Relaxed structures: HfTiZn2

One point defect at a time was put into HfTiZn2: Ti-on-Zn antisite; Ti-on-Hf antisite. The perfect cell has 32 atoms. Its lattice was held, and the atoms relaxed.

HfTiZn2 (P4/mmm), relaxed in r2SCAN:
{"group": "P4/mmm", "cell": {"a": 3.207, "c": 6.381}, "sites": [["Hf", "1a", 0, 0, 0], ["Ti", "1b", 0, 0, 0.5], ["Zn", "2h", 0.5, 0.5, 0.2685]]}

HfTiZn2 (P4/mmm), relaxed in PBEsol:
{"group": "P4/mmm", "cell": {"a": 3.183, "c": 6.346}, "sites": [["Hf", "1a", 0, 0, 0], ["Ti", "1b", 0, 0, 0.5], ["Zn", "2h", 0.5, 0.5, 0.2692]]}

HfTiZn2 (P4/mmm), relaxed in r2SCAN+D3(BJ)-ATM:
{"group": "P4/mmm", "cell": {"a": 3.194, "c": 6.363}, "sites": [["Hf", "1a", 0, 0, 0], ["Ti", "1b", 0, 0, 0.5], ["Zn", "2h", 0.5, 0.5, 0.2686]]}

A neutral Ti-on-Zn antisite in HfTiZn2 (P4/mmm), 32-atom cell, spin-polarized, relaxed in r2SCAN:
{"group": "I4mm", "cell": {"a": 9.072, "c": 12.763}, "sites": [["Hf", "8d", 0, 0.2484, 0.5014], ["Hf", "8d", 0, 0.2541, 0.9979], ["Ti", "2a", 0, 0, 0.1344], ["Ti", "8d", 0, 0.2473, 0.7485], ["Ti", "8d", 0, 0.2522, 0.252], ["Zn", "2a", 0, 0, 0.3628], ["Zn", "2a", 0, 0, 0.6338], ["Zn", "2a", 0, 0, 0.8711], ["Zn", "4b", 0, 0.5, 0.1356], ["Zn", "4b", 0, 0.5, 0.3647], ["Zn", "8c", 0.244, 0.244, 0.1343], ["Zn", "8c", 0.2499, 0.2499, 0.3654]]}

A neutral Ti-on-Zn antisite in HfTiZn2 (P4/mmm), 32-atom cell, spin-polarized, relaxed in PBEsol:
{"group": "I4mm", "cell": {"a": 9.001, "c": 12.692}, "sites": [["Hf", "8d", 0, 0.2496, 0.5007], ["Hf", "8d", 0, 0.2526, 0.9991], ["Ti", "2a", 0, 0, 0.1343], ["Ti", "8d", 0, 0.248, 0.7491], ["Ti", "8d", 0, 0.2487, 0.2505], ["Zn", "2a", 0, 0, 0.364], ["Zn", "2a", 0, 0, 0.6338], ["Zn", "2a", 0, 0, 0.87], ["Zn", "4b", 0, 0.5, 0.1367], ["Zn", "4b", 0, 0.5, 0.3639], ["Zn", "8c", 0.2457, 0.2457, 0.1348], ["Zn", "8c", 0.2498, 0.2498, 0.365]]}

A neutral Ti-on-Zn antisite in HfTiZn2 (P4/mmm), 32-atom cell, spin-polarized, relaxed in r2SCAN+D3(BJ)-ATM:
{"group": "I4mm", "cell": {"a": 9.034, "c": 12.725}, "sites": [["Hf", "8d", 0, 0.2485, 0.5013], ["Hf", "8d", 0, 0.2542, 0.9979], ["Ti", "2a", 0, 0, 0.1343], ["Ti", "8d", 0, 0.2473, 0.7485], ["Ti", "8d", 0, 0.2521, 0.2519], ["Zn", "2a", 0, 0, 0.3629], ["Zn", "2a", 0, 0, 0.6339], ["Zn", "2a", 0, 0, 0.871], ["Zn", "4b", 0, 0.5, 0.1357], ["Zn", "4b", 0, 0.5, 0.3646], ["Zn", "8c", 0.2442, 0.2442, 0.1343], ["Zn", "8c", 0.2499, 0.2499, 0.3653]]}

A neutral Ti-on-Hf antisite in HfTiZn2 (P4/mmm), 32-atom cell, relaxed in r2SCAN:
{"group": "I4/mmm", "cell": {"a": 9.072, "c": 12.763}, "sites": [["Hf", "2b", 0, 0, 0.5], ["Hf", "4c", 0, 0.5, 0], ["Hf", "8h", 0.2484, 0.2484, 0], ["Ti", "2a", 0, 0, 0], ["Ti", "4d", 0, 0.5, 0.25], ["Ti", "4e", 0, 0, 0.2492], ["Ti", "8f", 0.25, 0.25, 0.25], ["Zn", "16n", 0, 0.2464, 0.1326], ["Zn", "16n", 0, 0.2494, 0.3662]]}

A neutral Ti-on-Hf antisite in HfTiZn2 (P4/mmm), 32-atom cell, relaxed in PBEsol:
{"group": "I4/mmm", "cell": {"a": 9.001, "c": 12.692}, "sites": [["Hf", "2b", 0, 0, 0.5], ["Hf", "4c", 0, 0.5, 0], ["Hf", "8h", 0.2487, 0.2487, 0], ["Ti", "2a", 0, 0, 0], ["Ti", "4d", 0, 0.5, 0.25], ["Ti", "4e", 0, 0, 0.2497], ["Ti", "8f", 0.25, 0.25, 0.25], ["Zn", "16n", 0, 0.246, 0.1328], ["Zn", "16n", 0, 0.2495, 0.3658]]}

A neutral Ti-on-Hf antisite in HfTiZn2 (P4/mmm), 32-atom cell, relaxed in r2SCAN+D3(BJ)-ATM:
{"group": "I4/mmm", "cell": {"a": 9.034, "c": 12.725}, "sites": [["Hf", "2b", 0, 0, 0.5], ["Hf", "4c", 0, 0.5, 0], ["Hf", "8h", 0.2484, 0.2484, 0], ["Ti", "2a", 0, 0, 0], ["Ti", "4d", 0, 0.5, 0.25], ["Ti", "4e", 0, 0, 0.2492], ["Ti", "8f", 0.25, 0.25, 0.25], ["Zn", "16n", 0, 0.2463, 0.1327], ["Zn", "16n", 0, 0.2494, 0.3661]]}
